Relaxed structures: RuRh2NiAl4

In RuRh2NiAl4, one Ni atom in 4 was replaced by Li or Co. All runs used one cell of 32 atoms, in which the atoms and the lattice relaxed.

RuRh2NiAl4 (Amm2), relaxed in HSE06:
{"group": "Amm2", "cell": {"a": 4.145, "b": 5.958, "c": 8.267}, "sites": [["Al", "4d", 0, 0.249, 0.7496], ["Al", "4e", 0.5, 0.2464, 0], ["Ni", "2b", 0.5, 0, 0.7494], ["Rh", "2a", 0, 0, 0.503], ["Rh", "2b", 0.5, 0, 0.2517], ["Ru", "2a", 0, 0, 0.9967]]}

Li substituting for Ni in RuRh2NiAl4 (Amm2), 1 in 4, relaxed in r2SCAN:
{"group": "Cmm2", "cell": {"a": 8.355, "b": 11.911, "c": 8.341}, "sites": [["Al", "4e", 0, 0.1232, 0.9997], ["Al", "4e", 0, 0.1257, 0.5005], ["Al", "4e", 0, 0.3717, 0.5045], ["Al", "4e", 0, 0.3753, 0.9965], ["Al", "8f", 0.2459, 0.1247, 0.2502], ["Al", "8f", 0.2493, 0.1257, 0.75], ["Li", "2b", 0, 0.5, 0.2508], ["Ni", "2a", 0, 0, 0.2498], ["Ni", "4e", 0, 0.2487, 0.7504], ["Rh", "2a", 0, 0, 0.7493], ["Rh", "2b", 0, 0.5, 0.7485], ["Rh", "4c", 0.25, 0.25, 0.9969], ["Rh", "4d", 0.2498, 0, 0.4984], ["Rh", "4e", 0, 0.2511, 0.2484], ["Ru", "4c", 0.25, 0.25, 0.5025], ["Ru", "4d", 0.2498, 0.5, 0.0024]]}

Li substituting for Ni in RuRh2NiAl4 (Amm2), 1 in 4, relaxed in PBEsol:
{"group": "Cmm2", "cell": {"a": 8.344, "b": 11.881, "c": 8.332}, "sites": [["Al", "4e", 0, 0.1233, 0.9997], ["Al", "4e", 0, 0.1256, 0.5004], ["Al", "4e", 0, 0.372, 0.5044], ["Al", "4e", 0, 0.3753, 0.9967], ["Al", "8f", 0.246, 0.1243, 0.2502], ["Al", "8f", 0.2493, 0.1259, 0.75], ["Li", "2b", 0, 0.5, 0.2505], ["Ni", "2a", 0, 0, 0.2497], ["Ni", "4e", 0, 0.2489, 0.7504], ["Rh", "2a", 0, 0, 0.7493], ["Rh", "2b", 0, 0.5, 0.7486], ["Rh", "4c", 0.25, 0.25, 0.9975], ["Rh", "4d", 0.2499, 0, 0.4991], ["Rh", "4e", 0, 0.2511, 0.2485], ["Ru", "4c", 0.25, 0.25, 0.502], ["Ru", "4d", 0.2497, 0.5, 0.0019]]}

Li substituting for Ni in RuRh2NiAl4 (Amm2), 1 in 4, relaxed in HSE06:
{"group": "Cmm2", "cell": {"a": 8.331, "b": 11.896, "c": 8.305}, "sites": [["Al", "4e", 0, 0.1231, 0.9994], ["Al", "4e", 0, 0.1262, 0.5009], ["Al", "4e", 0, 0.3713, 0.5041], ["Al", "4e", 0, 0.3759, 0.9971], ["Al", "8f", 0.2466, 0.1253, 0.2501], ["Al", "8f", 0.249, 0.1253, 0.75], ["Li", "2b", 0, 0.5, 0.2512], ["Ni", "2a", 0, 0, 0.2503], ["Ni", "4e", 0, 0.2487, 0.7507], ["Rh", "2a", 0, 0, 0.7492], ["Rh", "2b", 0, 0.5, 0.748], ["Rh", "4c", 0.25, 0.25, 0.9965], ["Rh", "4d", 0.2492, 0, 0.4981], ["Rh", "4e", 0, 0.2506, 0.2482], ["Ru", "4c", 0.25, 0.25, 0.5029], ["Ru", "4d", 0.2499, 0, 0.0025]]}

Co substituting for Ni in RuRh2NiAl4 (Amm2), 1 in 4, relaxed in r2SCAN:
{"group": "Cmm2", "cell": {"a": 8.309, "b": 11.899, "c": 8.309}, "sites": [["Al", "4e", 0, 0.1238, 0.9994], ["Al", "4e", 0, 0.1264, 0.5001], ["Al", "4e", 0, 0.3748, 0.4974], ["Al", "4e", 0, 0.378, 0.003], ["Al", "8f", 0.2472, 0.3773, 0.2503], ["Al", "8f", 0.2499, 0.126, 0.7504], ["Co", "2b", 0, 0.5, 0.2515], ["Ni", "2a", 0, 0, 0.25], ["Ni", "4e", 0, 0.2511, 0.7504], ["Rh", "2a", 0, 0, 0.748], ["Rh", "2b", 0, 0.5, 0.7487], ["Rh", "4c", 0.25, 0.25, 0.9971], ["Rh", "4d", 0.2493, 0, 0.4984], ["Rh", "4e", 0, 0.2485, 0.2486], ["Ru", "4c", 0.25, 0.25, 0.5034], ["Ru", "4d", 0.2489, 0, 0.0017]]}

Co substituting for Ni in RuRh2NiAl4 (Amm2), 1 in 4, relaxed in PBEsol:
{"group": "Cmm2", "cell": {"a": 8.294, "b": 11.881, "c": 8.297}, "sites": [["Al", "4e", 0, 0.1239, 0.9994], ["Al", "4e", 0, 0.1263, 0.5001], ["Al", "4e", 0, 0.375, 0.4973], ["Al", "4e", 0, 0.3779, 0.0031], ["Al", "8f", 0.2472, 0.3775, 0.2503], ["Al", "8f", 0.2499, 0.1262, 0.7504], ["Co", "2b", 0, 0.5, 0.2515], ["Ni", "2a", 0, 0, 0.25], ["Ni", "4e", 0, 0.2511, 0.7503], ["Rh", "2a", 0, 0, 0.748], ["Rh", "2b", 0, 0.5, 0.7488], ["Rh", "4c", 0.25, 0.25, 0.9976], ["Rh", "4d", 0.2492, 0, 0.4989], ["Rh", "4e", 0, 0.2483, 0.2486], ["Ru", "4c", 0.25, 0.25, 0.503], ["Ru", "4d", 0.2488, 0, 0.0012]]}

Co substituting for Ni in RuRh2NiAl4 (Amm2), 1 in 4, relaxed in HSE06:
{"group": "Cmm2", "cell": {"a": 8.286, "b": 11.871, "c": 8.28}, "sites": [["Al", "4e", 0, 0.1235, 0.9995], ["Al", "4e", 0, 0.1268, 0.5002], ["Al", "4e", 0, 0.3747, 0.4971], ["Al", "4e", 0, 0.3785, 0.0035], ["Al", "8f", 0.247, 0.377, 0.2503], ["Al", "8f", 0.2497, 0.1256, 0.7503], ["Co", "2b", 0, 0.5, 0.2517], ["Ni", "2a", 0, 0, 0.2502], ["Ni", "4e", 0, 0.2512, 0.7506], ["Rh", "2a", 0, 0, 0.7477], ["Rh", "2b", 0, 0.5, 0.7487], ["Rh", "4c", 0.25, 0.25, 0.9967], ["Rh", "4d", 0.2496, 0, 0.498], ["Rh", "4e", 0, 0.2488, 0.2484], ["Ru", "4c", 0.25, 0.25, 0.5037], ["Ru", "4d", 0.2491, 0, 0.0019]]}
